Crystal record: AlIn2Ga9N12 (P31m)

AlIn2Ga9N12 was derived from InGa3N4 (P3m1; itself made from GaN by substitution) by replacing 33.3% of the In by Al in an ordered pattern.

Method
Structure relaxed by PBEsol in the program VASP. Also run on that structure: the hybrid HSE06@PBE (GPAW). Relaxed separately: the machine-learned potential PET-OMat-S+D3(BJ).

Computing times, on virtual CPUs of a shared server
Method | k-points | One run
PBEsol (VASP) | 4×4×2 | not given
SCAN (VASP) | 4×4×2 | not given
HSE06@PBE (GPAW) | 2×2×1 | 2.7 min on 4 CPUs
PET-OMat-S+D3(BJ) | n/a | under 1 s on 1 CPU
One run is the wall time to compute the 24-atom cell from scratch, at fixed geometry with those k-points, plus any analysis of its bands, orbitals and charges, which differs between methods.

Structure
Trigonal, P31m (No. 157), with a = 5.597 Å, c = 10.534 Å
N 1a (0, 0, 0.5675), 2b (1/3, 2/3, 0.5631), 3c (0, 0.6683, 0.8089), 1a (0, 0, 0.0669), 2b (1/3, 2/3, 0.0467), 3c (0, 0.6958, 0.3221)
Ga 1a (0, 0, 0.7501), 2b (1/3, 2/3, 0.7499), 3c (0, 0.6711, 0.5056), 3c (0, 0.6710, 0.9942)
Al 1a (0, 0, 0.2535)
In 2b (1/3, 2/3, 0.2500)

Properties
Property | PBEsol | HSE06@PBE | PET-OMat-S+D3(BJ)
Band gap (eV) | 1.45 | 2.74 | n/a
Formation energy (eV/atom) | −0.570 | n/a | −0.571
Volume per atom (Å³) | 11.91 | n/a | 12.07
Bulk modulus (GPa) | n/a | n/a | 168

In PBEsol the gap is direct in this ordered cell; the valence edge is mainly N p; the conduction edge is mainly N s and Ga s. The tight-binding model GFN1-xTB disagrees on the bulk modulus, giving 95 GPa.

Stability
At 0 K, PET-OMat-S+D3(BJ) finds no imaginary vibration at the zone centre. Its PBEsol energy of mixing from InGa3N4 and AlGa3N4 in the P3m1 structure is −10 meV/atom.